Relaxed structures: C5H6N4O

In C5H6N4O, every O atom was replaced by S, Se or Te. Each began in the structure of C5H6N4O, and the atoms and the lattice relaxed within its symmetry.

C5H6N4O (P21), relaxed in HSE06+D3 (VASP):
{"group": "P2_1", "cell": {"a": 3.749, "b": 10.437, "c": 14.771, "beta": 94.13}, "sites": [["C", "2a", 0.0146, 0.4658, 0.7671], ["C", "2a", 0.0983, 0.9332, 0.0685], ["C", "2a", 0.1172, 0.0099, 0.1462], ["C", "2a", 0.2263, 0.8174, 0.4941], ["C", "2a", 0.3071, 0.9944, 0.5821], ["C", "2a", 0.339, 0.4794, 0.2669], ["C", "2a", 0.3536, 0.0911, 0.9896], ["C", "2a", 0.3715, 0.1676, 0.0663], ["C", "2a", 0.3929, 0.744, 0.5627], ["C", "2a", 0.4903, 0.9215, 0.6498], ["H", "2a", 0.0015, 0.0074, 0.3673], ["H", "2a", 0.0151, 0.338, 0.9303], ["H", "2a", 0.038, 0.7248, 0.1941], ["H", "2a", 0.0605, 0.4365, 0.1472], ["H", "2a", 0.1261, 0.7762, 0.4299], ["H", "2a", 0.1742, 0.1235, 0.2994], ["H", "2a", 0.2204, 0.3047, 0.2107], ["H", "2a", 0.2651, 0.0959, 0.5919], ["H", "2a", 0.4203, 0.6412, 0.5553], ["H", "2a", 0.426, 0.2401, 0.7], ["H", "2a", 0.4546, 0.1234, 0.9267], ["H", "2a", 0.4843, 0.2633, 0.0655], ["N", "2a", 0.0229, 0.0441, 0.3046], ["N", "2a", 0.1681, 0.3546, 0.7693], ["N", "2a", 0.1795, 0.943, 0.5044], ["N", "2a", 0.1974, 0.4006, 0.2029], ["N", "2a", 0.2142, 0.9733, 0.9909], ["N", "2a", 0.2523, 0.1274, 0.1442], ["N", "2a", 0.3232, 0.6034, 0.263], ["N", "2a", 0.4723, 0.2956, 0.3601], ["O", "2a", 0.1497, 0.6408, 0.1809], ["O", "2a", 0.2937, 0.3211, 0.6865]]}

C5H6N4O (P21), relaxed in r2SCAN+D3(BJ) (our DFT code):
{"group": "P2_1", "cell": {"a": 3.63, "b": 10.427, "c": 14.818, "beta": 93.85}, "sites": [["C", "2a", 0.0225, 0.4661, 0.7667], ["C", "2a", 0.0907, 0.9338, 0.0689], ["C", "2a", 0.1094, 0.0106, 0.1467], ["C", "2a", 0.2315, 0.816, 0.4937], ["C", "2a", 0.3113, 0.9938, 0.5814], ["C", "2a", 0.3318, 0.4786, 0.2674], ["C", "2a", 0.348, 0.0936, 0.9898], ["C", "2a", 0.3658, 0.1701, 0.0664], ["C", "2a", 0.4001, 0.7425, 0.5626], ["C", "2a", 0.4966, 0.9208, 0.6495], ["H", "2a", 0.0043, 0.506, 0.6324], ["H", "2a", 0.0225, 0.7256, 0.1946], ["H", "2a", 0.0234, 0.3379, 0.9298], ["H", "2a", 0.0563, 0.4362, 0.1466], ["H", "2a", 0.1311, 0.7747, 0.4296], ["H", "2a", 0.1731, 0.1238, 0.3003], ["H", "2a", 0.2194, 0.3037, 0.2099], ["H", "2a", 0.268, 0.0955, 0.5909], ["H", "2a", 0.429, 0.6395, 0.5555], ["H", "2a", 0.44, 0.2389, 0.698], ["H", "2a", 0.4499, 0.1263, 0.9267], ["H", "2a", 0.4792, 0.2665, 0.0655], ["N", "2a", 0.0169, 0.0439, 0.3052], ["N", "2a", 0.1823, 0.9423, 0.5037], ["N", "2a", 0.1828, 0.3544, 0.7687], ["N", "2a", 0.1936, 0.3999, 0.2025], ["N", "2a", 0.2075, 0.9747, 0.9911], ["N", "2a", 0.2467, 0.1292, 0.1448], ["N", "2a", 0.3091, 0.6033, 0.2642], ["N", "2a", 0.465, 0.2942, 0.3598], ["O", "2a", 0.1333, 0.64, 0.1814], ["O", "2a", 0.3066, 0.3211, 0.6846]]}

C5H6N4O (P21), relaxed in r2SCAN+D3(BJ)-ATM (our DFT code):
{"group": "P2_1", "cell": {"a": 3.657, "b": 10.448, "c": 14.85, "beta": 93.94}, "sites": [["C", "2a", 0.0214, 0.4657, 0.7669], ["C", "2a", 0.0905, 0.9337, 0.0691], ["C", "2a", 0.1103, 0.0102, 0.1468], ["C", "2a", 0.2315, 0.8167, 0.4943], ["C", "2a", 0.311, 0.9941, 0.5818], ["C", "2a", 0.3334, 0.479, 0.2673], ["C", "2a", 0.3475, 0.0929, 0.9903], ["C", "2a", 0.3661, 0.1691, 0.0669], ["C", "2a", 0.3997, 0.7433, 0.563], ["C", "2a", 0.4961, 0.9212, 0.6497], ["H", "2a", 0.0043, 0.5059, 0.6328], ["H", "2a", 0.0242, 0.3382, 0.9297], ["H", "2a", 0.0243, 0.7252, 0.1947], ["H", "2a", 0.058, 0.4364, 0.1468], ["H", "2a", 0.1314, 0.7756, 0.4303], ["H", "2a", 0.1729, 0.1231, 0.3], ["H", "2a", 0.22, 0.3044, 0.2101], ["H", "2a", 0.2678, 0.0956, 0.5914], ["H", "2a", 0.4285, 0.6406, 0.5557], ["H", "2a", 0.4368, 0.2393, 0.6985], ["H", "2a", 0.4489, 0.1255, 0.9274], ["H", "2a", 0.4795, 0.2651, 0.066], ["N", "2a", 0.0176, 0.0435, 0.3049], ["N", "2a", 0.1801, 0.3542, 0.7689], ["N", "2a", 0.1822, 0.9427, 0.5043], ["N", "2a", 0.1957, 0.4003, 0.2025], ["N", "2a", 0.2069, 0.9744, 0.9915], ["N", "2a", 0.2473, 0.1285, 0.1449], ["N", "2a", 0.3112, 0.6035, 0.2641], ["N", "2a", 0.4654, 0.2948, 0.3597], ["O", "2a", 0.1349, 0.6399, 0.1815], ["O", "2a", 0.3039, 0.3211, 0.6851]]}

C5H6N4S (P21), unstable to distortion according to a learned potential, relaxed in HSE06+D3 (VASP):
{"group": "P2_1", "cell": {"a": 3.981, "b": 10.601, "c": 16.242, "beta": 92.73}, "sites": [["C", "2a", 0.0162, 0.4363, 0.9075], ["C", "2a", 0.044, 0.4827, 0.7565], ["C", "2a", 0.0621, 0.0137, 0.1606], ["C", "2a", 0.2768, 0.0656, 0.0111], ["C", "2a", 0.2793, 0.8248, 0.5205], ["C", "2a", 0.3245, 0.9911, 0.6078], ["C", "2a", 0.3336, 0.1475, 0.0769], ["C", "2a", 0.3471, 0.4697, 0.2572], ["C", "2a", 0.4646, 0.7511, 0.577], ["C", "2a", 0.4836, 0.4181, 0.3359], ["H", "2a", 0.0578, 0.5335, 0.6394], ["H", "2a", 0.1149, 0.1475, 0.2975], ["H", "2a", 0.1314, 0.4318, 0.1462], ["H", "2a", 0.1333, 0.3018, 0.7855], ["H", "2a", 0.1796, 0.3551, 0.9025], ["H", "2a", 0.1812, 0.7873, 0.462], ["H", "2a", 0.2377, 0.2972, 0.2057], ["H", "2a", 0.2609, 0.0886, 0.621], ["H", "2a", 0.3764, 0.0859, 0.9515], ["H", "2a", 0.4384, 0.6532, 0.2888], ["H", "2a", 0.4672, 0.2356, 0.0691], ["H", "2a", 0.4821, 0.1528, 0.436], ["N", "2a", 0.0197, 0.5675, 0.6965], ["N", "2a", 0.0958, 0.9608, 0.0187], ["N", "2a", 0.1738, 0.3713, 0.7429], ["N", "2a", 0.2091, 0.945, 0.5361], ["N", "2a", 0.2191, 0.3922, 0.1998], ["N", "2a", 0.2295, 0.1215, 0.1516], ["N", "2a", 0.3453, 0.5918, 0.2441], ["N", "2a", 0.4163, 0.2974, 0.3515], ["S", "2a", 0.1994, 0.658, 0.1551], ["S", "2a", 0.3257, 0.327, 0.6523]]}

C5H6N4S (P21), unstable to distortion according to a learned potential, relaxed in rVV10 (our DFT code):
{"group": "P2_1", "cell": {"a": 3.865, "b": 10.672, "c": 16.235, "beta": 92.61}, "sites": [["C", "2a", 0.0231, 0.438, 0.9085], ["C", "2a", 0.0512, 0.0162, 0.1605], ["C", "2a", 0.0574, 0.4852, 0.7564], ["C", "2a", 0.2712, 0.8201, 0.519], ["C", "2a", 0.2804, 0.069, 0.0098], ["C", "2a", 0.3249, 0.9884, 0.6055], ["C", "2a", 0.331, 0.1517, 0.0759], ["C", "2a", 0.3365, 0.4677, 0.2584], ["C", "2a", 0.4616, 0.7468, 0.5761], ["C", "2a", 0.4772, 0.4156, 0.337], ["H", "2a", 0.0569, 0.5335, 0.6371], ["H", "2a", 0.1178, 0.4313, 0.1452], ["H", "2a", 0.1205, 0.1487, 0.2994], ["H", "2a", 0.1622, 0.3036, 0.7857], ["H", "2a", 0.1664, 0.7817, 0.4606], ["H", "2a", 0.1903, 0.3561, 0.9038], ["H", "2a", 0.225, 0.2954, 0.2042], ["H", "2a", 0.2629, 0.0864, 0.618], ["H", "2a", 0.3864, 0.0892, 0.9501], ["H", "2a", 0.4267, 0.6527, 0.2918], ["H", "2a", 0.4651, 0.2409, 0.0681], ["H", "2a", 0.4866, 0.148, 0.4363], ["N", "2a", 0.0251, 0.569, 0.6949], ["N", "2a", 0.0958, 0.9625, 0.0171], ["N", "2a", 0.2008, 0.3739, 0.7429], ["N", "2a", 0.2018, 0.9417, 0.5335], ["N", "2a", 0.203, 0.3911, 0.1998], ["N", "2a", 0.2212, 0.1258, 0.1514], ["N", "2a", 0.3334, 0.5911, 0.2462], ["N", "2a", 0.4107, 0.2936, 0.3519], ["S", "2a", 0.1823, 0.6597, 0.1559], ["S", "2a", 0.352, 0.3289, 0.6497]]}

C5H6N4S (P21), unstable to distortion according to a learned potential, relaxed in r2SCAN+D3(BJ) (our DFT code):
{"group": "P2_1", "cell": {"a": 3.846, "b": 10.634, "c": 16.263, "beta": 92.8}, "sites": [["C", "2a", 0.0267, 0.4376, 0.9076], ["C", "2a", 0.0499, 0.0151, 0.1609], ["C", "2a", 0.0561, 0.4837, 0.7566], ["C", "2a", 0.271, 0.0695, 0.0115], ["C", "2a", 0.2784, 0.8196, 0.5206], ["C", "2a", 0.3239, 0.1515, 0.0774], ["C", "2a", 0.3267, 0.9885, 0.6054], ["C", "2a", 0.3412, 0.4692, 0.2583], ["C", "2a", 0.4667, 0.7474, 0.5784], ["C", "2a", 0.4782, 0.4166, 0.3366], ["H", "2a", 0.0558, 0.5325, 0.6388], ["H", "2a", 0.1162, 0.1471, 0.2975], ["H", "2a", 0.1246, 0.4333, 0.1461], ["H", "2a", 0.1551, 0.3028, 0.7855], ["H", "2a", 0.1776, 0.7806, 0.4625], ["H", "2a", 0.1918, 0.3555, 0.903], ["H", "2a", 0.2272, 0.298, 0.2053], ["H", "2a", 0.2635, 0.0863, 0.6172], ["H", "2a", 0.374, 0.0902, 0.9522], ["H", "2a", 0.436, 0.653, 0.2913], ["H", "2a", 0.4572, 0.2406, 0.0699], ["H", "2a", 0.4802, 0.1487, 0.4331], ["N", "2a", 0.0265, 0.5677, 0.696], ["N", "2a", 0.0883, 0.9632, 0.0187], ["N", "2a", 0.1945, 0.3725, 0.7431], ["N", "2a", 0.2075, 0.9407, 0.5342], ["N", "2a", 0.2086, 0.393, 0.2], ["N", "2a", 0.2176, 0.1246, 0.1522], ["N", "2a", 0.3415, 0.5919, 0.246], ["N", "2a", 0.4107, 0.295, 0.3503], ["S", "2a", 0.1927, 0.6599, 0.1568], ["S", "2a", 0.3432, 0.3276, 0.6512]]}

C5H6N4S (P21), unstable to distortion according to a learned potential, relaxed in r2SCAN+D3(BJ)-ATM (our DFT code):
{"group": "P2_1", "cell": {"a": 3.89, "b": 10.64, "c": 16.264, "beta": 92.8}, "sites": [["C", "2a", 0.0251, 0.4377, 0.9074], ["C", "2a", 0.0531, 0.0148, 0.1611], ["C", "2a", 0.054, 0.4839, 0.7565], ["C", "2a", 0.273, 0.0681, 0.0117], ["C", "2a", 0.2772, 0.8206, 0.5209], ["C", "2a", 0.3225, 0.9885, 0.6066], ["C", "2a", 0.3288, 0.1496, 0.0777], ["C", "2a", 0.3437, 0.4692, 0.2579], ["C", "2a", 0.4664, 0.7484, 0.5781], ["C", "2a", 0.4808, 0.4169, 0.3361], ["H", "2a", 0.0573, 0.5334, 0.6389], ["H", "2a", 0.116, 0.1473, 0.2975], ["H", "2a", 0.1273, 0.4329, 0.146], ["H", "2a", 0.1504, 0.303, 0.7852], ["H", "2a", 0.1774, 0.782, 0.4627], ["H", "2a", 0.1912, 0.3563, 0.9027], ["H", "2a", 0.2312, 0.298, 0.2053], ["H", "2a", 0.2574, 0.0859, 0.6189], ["H", "2a", 0.3749, 0.0885, 0.9523], ["H", "2a", 0.4357, 0.653, 0.2908], ["H", "2a", 0.4643, 0.2379, 0.0702], ["H", "2a", 0.4792, 0.1501, 0.4338], ["N", "2a", 0.026, 0.5682, 0.6961], ["N", "2a", 0.0888, 0.9628, 0.0188], ["N", "2a", 0.1921, 0.3729, 0.743], ["N", "2a", 0.2039, 0.9411, 0.5353], ["N", "2a", 0.2126, 0.3929, 0.1998], ["N", "2a", 0.2225, 0.1234, 0.1524], ["N", "2a", 0.3423, 0.5919, 0.2457], ["N", "2a", 0.4114, 0.2957, 0.3505], ["S", "2a", 0.1923, 0.6599, 0.1567], ["S", "2a", 0.3432, 0.3286, 0.6514]]}
